Sr4LiAg3Te4F4 (I-42m)

This crystal was modelled from SrCuTeF (P4/nmm) by replacing Cu by Li, then replacing 75% of the Li by Ag in an ordered pattern.

How was it computed?
VASP relaxed the cell in HSE06, with PBE PAW potentials (Li_sv, F, Sr_sv, Ag, Te_GW), a 520 eV cutoff, Gaussian smearing of 0.02 eV, 25% exact exchange screened at 0.2 1/Å, and energies, forces and stresses corrected to twice the k-points along each axis by r2SCAN's change. A copy was also relaxed with r2SCAN (VASP) and the machine-learned potential PET-MAD-S 1.6.

Computing times, on virtual CPUs of a shared Intel Xeon server
Method | k-points | One run
HSE06 (VASP) | 3×3×3 | 9 min on 16 CPUs
r2SCAN (VASP) | 4×4×4 | 3.6 min on 8 CPUs
RS-DDH (VASP) | 2×2×2 | 2.9 min on 8 CPUs
PET-MAD-S 1.6 | n/a | under 1 s on 1 CPU
One run is the wall time to compute the 16-atom cell from scratch, at fixed geometry with those k-points, plus any analysis of its bands, orbitals and charges, which differs between methods. One run of RS-DDH (VASP) leaves out the run for its permittivity. Semilocal runs correct the energies, forces and stresses of HSE06 (VASP) for a coarse k-mesh, and a single run's time leaves them out.

Spin-orbit coupling is left out of the properties listed below, though the crystal holds Te. The HSE06 k-mesh is coarse, which can put its gap about 0.05 eV off.

Where are the atoms?
data_Sr4LiAg3Te4F4
_symmetry_space_group_name_H-M 'I-42m'
_symmetry_Int_Tables_number 121
_cell_length_a 6.141
_cell_length_b 6.141
_cell_length_c 19.295
_cell_angle_alpha 90
_cell_angle_beta 90
_cell_angle_gamma 90
loop_
_atom_site_label
_atom_site_fract_x
_atom_site_fract_y
_atom_site_fract_z
F1 0 0.5 0.25
F2 0 0 0.2502
Ag1 0 0.5 0
Ag2 0 0 0
Li1 0 0 0.5
Sr1 0.2472 0.2472 0.182
Te1 0.2438 0.2438 0.4035

What is known of its stability?
At 0 K, PET-MAD-S 1.6 finds no imaginary vibration in a supercell of 64 atoms. Its HSE06 energy of mixing from SrLiTeF and SrAgTeF in the P4/nmm structure is −4 meV/atom.

What does the calculation predict?
Property | HSE06 | r2SCAN | PET-MAD-S 1.6
Band gap (eV) | 2.52 | 2.18 | n/a
Formation energy (eV/atom) | −2.198 | −2.269 | −2.283
Volume per atom (Å³) | 22.74 | 22.59 | 22.67
Bulk modulus (GPa) | n/a | n/a | 49

In HSE06 the gap is direct in this ordered cell; the valence edge is mainly Te p; the conduction edge is mainly Te s and Ag s.